Crystal record: Er3Cr4Ge4 (Immm)

The starting structure is that of Sc3Ni4Ge4 (Immm), with Sc replaced by Er, and Ni replaced by Cr.

VASP relaxed the atoms and the lattice in PBE, with PBE PAW potentials (Cr_pv, Ge_d, Er_3), a 520 eV cutoff, Gaussian smearing of 0.1 eV and 6×4×2 k-points along the computed cell's own vectors. The spins are collinear and spin–orbit coupling is left out, so no moment has an orbital part. An atom's moment is the part within a sphere round it, so the atoms' moments needn't add up to the cell's. In a test, such moments on V to Ni lay typically 0.2 to 0.4 μB from measured ordered moments. In a test, a search of spin orders like the one below ended with antiparallel spins for three in four known antiferromagnets, and with parallel ones for seven in eight ferromagnets.

Computing times, on virtual CPUs of a shared Intel Xeon server
Method | k-points | Work | Runs | Total CPU time
PBE (VASP) | 6×4×2 | 1 cell of 22 atoms, relaxed | 12 | 17 h
A total includes any relaxation, mostly from another method's geometry, and further runs for band edges, spin states, other properties or references, whose cells and meshes can differ.

The 4f electrons of Er are frozen in the core, as in Er³⁺, so no computed moment includes theirs. By Hund's rules the free ion has 9 μB, from spin and orbit together, and a crystal's field can lower that. The PBE formation energy is against the pure elements, each relaxed by the same method, and has no fitted corrections. In a test on known compounds, such values lay typically 0.05 eV per atom from measured enthalpies, and over 0.18 in one case of ten. It doesn't show whether the crystal is stable against other compounds.

Net spin moment of the 22-atom cell, without the 4f electrons of Er: PBE gives 0.00 μB
Formation energy: PBE gives −0.395 eV/atom
Volume: PBE gives 18.38 Å³ per atom

In PBE the state given has antiparallel spins that cancel, and no gap or one of under 0.1 eV. Its spins started with sizes of 3 μB on Cr. The cell was doubled to hold this order. The crystal was first relaxed from a start with parallel spins, and two other patterns of signs were then tried at that geometry. The lower lay 175 meV per atom of Cr below the first state, so it was relaxed in its turn and is the one given. The first had parallel spins, with a net moment of 10.63 μB for this cell. An order that wasn't tried may lie lower. The relaxation kept the symmetry of the atoms and their starting spins. Any distortions of under 0.02 Å were then averaged out.

The crystal is orthorhombic (Immm). Its 22-atom cell in fractional coordinates:
a, b, c = 4.284, 6.855, 13.769 Å; α, β, γ = 90°, 90°, 90°
Cr 0 0.322 0.3243
Cr 0.5 0.822 0.1757
Cr 0.5 0.178 0.1757
Cr 0 0.678 0.3243
Cr 0.5 0.822 0.8243
Cr 0 0.322 0.6757
Cr 0 0.678 0.6757
Cr 0.5 0.178 0.8243
Ge 0 0 0.2193
Ge 0.5 0.5 0.2807
Ge 0.5 0.3071 0
Ge 0.5 0.6929 0
Ge 0.5 0.5 0.7193
Ge 0 0 0.7807
Ge 0 0.8071 0.5
Ge 0 0.1929 0.5
Er 0 0.5 0.1252
Er 0.5 0 0.3748
Er 0 0 0
Er 0.5 0 0.6252
Er 0 0.5 0.8748
Er 0.5 0.5 0.5

Spin moments in μB, without the 4f electrons of Er, in the same order of atoms:
PBE: 2.74 2.74 −2.74 −2.74 −2.74 −2.74 2.74 2.74 0.00 0.00 0.00 0.00 0.00 0.00 0.00 0.00 0.00 0.00 0.00 0.00 0.00 0.00